Computed properties of PbLu2O4 (Cmcm)

PbLu2O4 was modelled from BaLu2O4 (Cmcm) by replacing Ba by Pb.

Method
Structure relaxed by HSE06 in a DFT program. Relaxed separately: r2SCAN, the machine-learned potential MACE-MPA-0 and r2SCAN+rVV10.

Computing times, on virtual CPUs of a shared AMD EPYC server
Method | k-points | One run
HSE06 | 5×5×2 | 64 s on 2 CPUs
r2SCAN | 8×8×3 | 96 s on 1 CPU
r2SCAN+rVV10 | 8×8×3 | 44 s on 4 CPUs
MACE-MPA-0 | n/a | under 1 s on 1 CPU
One run is the wall time to compute the 14-atom cell from scratch, at fixed geometry with those k-points, plus any analysis of its bands, orbitals and charges, which differs between methods. Semilocal runs correct the energies, forces and stresses of HSE06 for a coarse k-mesh, and a single run's time leaves them out.

Spin-orbit coupling is left out of the properties listed below, though the crystal holds Pb. The HSE06 k-mesh is coarse, which can put its gap about 0.05 eV off.

Properties
Property | HSE06 | r2SCAN | MACE-MPA-0 | r2SCAN+rVV10
Band gap (eV) | 3.56 | 2.86 | n/a | 2.85
Formation energy (eV/atom) | −2.805 | −3.003 | −2.999 | −3.069
Volume per atom (Å³) | 14.62 | 14.49 | 14.70 | 14.30
Harmonic-mean electron mass (m_e) | n/a | 0.450 | n/a | 0.443
Harmonic-mean hole mass (m_e) | n/a | 0.96 | n/a | 0.95

In HSE06 the gap is direct.

Stability
At 0 K, HSE06 finds no imaginary vibration at the zone centre, though PBEsol in a DFT program finds it unstable against strain.

Structure
The crystal is orthorhombic (Cmcm). Its primitive cell in POSCAR format:
PbLu2O4
1.0
1.6697 -5.4835 0
1.6697 5.4835 0
0 0 11.179
O Pb Lu
8 2 4
Direct
0 0 0
0 0 0.5
0.5497 0.4503 0.25
0.4503 0.5497 0.75
0.7406 0.2594 0.6016
0.2594 0.7406 0.3984
0.2594 0.7406 0.1016
0.7406 0.2594 0.8984
0.895 0.105 0.25
0.105 0.895 0.75
0.6354 0.3646 0.07
0.3646 0.6354 0.93
0.3646 0.6354 0.57
0.6354 0.3646 0.43

Lu has 6 O at 2.18 to 2.37 Å.